Relaxed structures: Ga3AlP3As

A uniaxial stress strained Ga3AlP3As along [100]. Positive strain is tensile. Indices refer to the conventional cell of the ordered crystal (Amm2). The atoms and the rest of the lattice relaxed, so that the only stress is the imposed one.

Ga3AlP3As (Amm2), relaxed in PBE (VASP):
{"group": "Amm2", "cell": {"a": 3.935, "b": 7.87, "c": 11.122}, "sites": [["Al", "2a", 0, 0, 0.5051], ["As", "2b", 0.5, 0, 0.3756], ["Ga", "2a", 0, 0, 0.9995], ["Ga", "4e", 0.5, 0.2453, 0.7478], ["P", "2b", 0.5, 0, 0.8748], ["P", "4d", 0, 0.2499, 0.6247]]}

Ga3AlP3As (Amm2), -2.4% uniaxial strain along [100], relaxed in PBE (VASP):
{"group": "Amm2", "cell": {"a": 3.841, "b": 7.875, "c": 11.233}, "sites": [["Al", "2a", 0, 0, 0.506], ["As", "2b", 0.5, 0, 0.3746], ["Ga", "2a", 0, 0, 0.0002], ["Ga", "4e", 0.5, 0.2454, 0.7486], ["P", "2b", 0.5, 0, 0.8741], ["P", "4d", 0, 0.25, 0.624]]}

Ga3AlP3As (Amm2), -1.2% uniaxial strain along [100], relaxed in PBE (VASP):
{"group": "Amm2", "cell": {"a": 3.888, "b": 7.872, "c": 11.178}, "sites": [["Al", "2a", 0, 0, 0.5055], ["As", "2b", 0.5, 0, 0.3751], ["Ga", "2a", 0, 0, 0.9999], ["Ga", "4e", 0.5, 0.2454, 0.7482], ["P", "2b", 0.5, 0, 0.8744], ["P", "4d", 0, 0.2499, 0.6243]]}

Ga3AlP3As (Amm2), +1.2% uniaxial strain along [100], relaxed in PBE (VASP):
{"group": "Amm2", "cell": {"a": 3.982, "b": 7.868, "c": 11.065}, "sites": [["Al", "2a", 0, 0, 0.5046], ["As", "2b", 0.5, 0, 0.3762], ["Ga", "2a", 0, 0, 0.9992], ["Ga", "4e", 0.5, 0.2453, 0.7474], ["P", "2b", 0.5, 0, 0.8752], ["P", "4d", 0, 0.2498, 0.625]]}

Ga3AlP3As (Amm2), +2.4% uniaxial strain along [100], relaxed in PBE (VASP):
{"group": "Amm2", "cell": {"a": 4.03, "b": 7.867, "c": 11.008}, "sites": [["Al", "2a", 0, 0, 0.5042], ["As", "2b", 0.5, 0, 0.3767], ["Ga", "2a", 0, 0, 0.9989], ["Ga", "4e", 0.5, 0.2453, 0.747], ["P", "2b", 0.5, 0, 0.8755], ["P", "4d", 0, 0.2498, 0.6254]]}

Ga3AlP3As (Amm2), +2.4% uniaxial strain along [100], other dimensions held, relaxed in PBE (VASP):
{"group": "Amm2", "cell": {"a": 4.03, "b": 7.87, "c": 11.122}, "sites": [["Al", "2a", 0, 0, 0.5042], ["As", "2b", 0.5, 0, 0.3767], ["Ga", "2a", 0, 0, 0.9989], ["Ga", "4e", 0.5, 0.2454, 0.7471], ["P", "2b", 0.5, 0, 0.8754], ["P", "4d", 0, 0.2497, 0.6253]]}
